Computed properties of NaGaSeTe (P4mm)

NaGaSeTe was built from InGaSeTe (P4mm; itself made from InTe by substitution) by replacing In by Na.

How was it computed?
The geometry is from PBEsol (GPAW, 550 eV cutoff) under symmetry constraints. Values from the machine-learned potential MACE-MPA-0 follow a separate relaxation.

Computing times, on virtual CPUs of a shared Intel Xeon server
Method | k-points | One run
PBEsol (GPAW) | 12×12×5 | 67 s on 2 CPUs
r2SCAN (VASP) | 12×12×5 | not given
MACE-MPA-0 | n/a | under 1 s on 1 CPU
One run is the wall time to compute the 4-atom cell from scratch, at fixed geometry with those k-points, plus any analysis of its bands, orbitals and charges, which differs between methods.

A machine-learned potential finds that this structure, once disturbed, distorts and gains at least 140 meV per atom. In a related crystal, the density of states at E_F still moved on a denser k-mesh. The Fermi velocity is from interpolated bands, which at times puts it 10 to 20% too low. The density of states is a broadened average over interpolated bands, and can be 20% or more from the value at the Fermi level itself.

Where are the atoms?
data_NaGaSeTe
_symmetry_space_group_name_H-M 'P4mm'
_symmetry_Int_Tables_number 99
_cell_length_a 3.4
_cell_length_b 3.4
_cell_length_c 8.079
_cell_angle_alpha 90
_cell_angle_beta 90
_cell_angle_gamma 90
loop_
_atom_site_label
_atom_site_fract_x
_atom_site_fract_y
_atom_site_fract_z
Ga1 0 0 0.558
Se1 0.5 0.5 0.7203
Na1 0 0 0.9657
Te1 0.5 0.5 0.256

What does the calculation predict?
Formation energy (eV/atom): PBEsol gives −0.362, MACE-MPA-0 gives −0.332
Volume per atom (Å³): PBEsol gives 23.35, MACE-MPA-0 gives 24.23
Density of states at E_F (states/eV per atom): PBEsol gives 0.39
Mean Fermi velocity (10⁵ m/s): PBEsol gives 7.2

It has no band gap in PBEsol, and the states at the Fermi level are mainly Te p and Se p. Local-orbital optB88-vdW in the program CP2K has no result, as it failed a test of convergence.

What is known of its stability?
At 0 K, MACE-MPA-0 finds it unstable, with imaginary vibration at the zone centre (down to 51i cm⁻¹).